Relaxed structures: Zr2CSn

In Zr2CSn, every Sn atom was replaced by Al or In. Each began in the structure of Zr2CSn, and the atoms and the lattice relaxed within its symmetry.

Zr2CSn (P63/mmc), relaxed in PBEsol (SIESTA):
{"group": "P6_3/mmc", "cell": {"a": 3.347, "c": 14.594}, "sites": [["C", "2a", 0, 0, 0], ["Sn", "2d", "1/3", "2/3", 0.75], ["Zr", "4f", "1/3", "2/3", 0.0852]]}

Zr2CAl (P63/mmc), held on the lattice of Zr2CSn, relaxed in r2SCAN (VASP):
{"group": "P6_3/mmc", "cell": {"a": 3.382, "c": 14.605}, "sites": [["Al", "2d", "1/3", "2/3", 0.75], ["C", "2a", 0, 0, 0], ["Zr", "4f", "1/3", "2/3", 0.086]]}

Zr2CAl (P63/mmc), held on the lattice of Zr2CSn, relaxed in PBE (Quantum ESPRESSO):
{"group": "P6_3/mmc", "cell": {"a": 3.379, "c": 14.673}, "sites": [["Al", "2d", "1/3", "2/3", 0.75], ["C", "2a", 0, 0, 0], ["Zr", "4f", "1/3", "2/3", 0.0855]]}

Zr2CAl (P63/mmc), held on the lattice of Zr2CSn, relaxed in PBEsol (SIESTA):
{"group": "P6_3/mmc", "cell": {"a": 3.347, "c": 14.593}, "sites": [["Al", "2d", "1/3", "2/3", 0.75], ["C", "2a", 0, 0, 0], ["Zr", "4f", "1/3", "2/3", 0.0857]]}
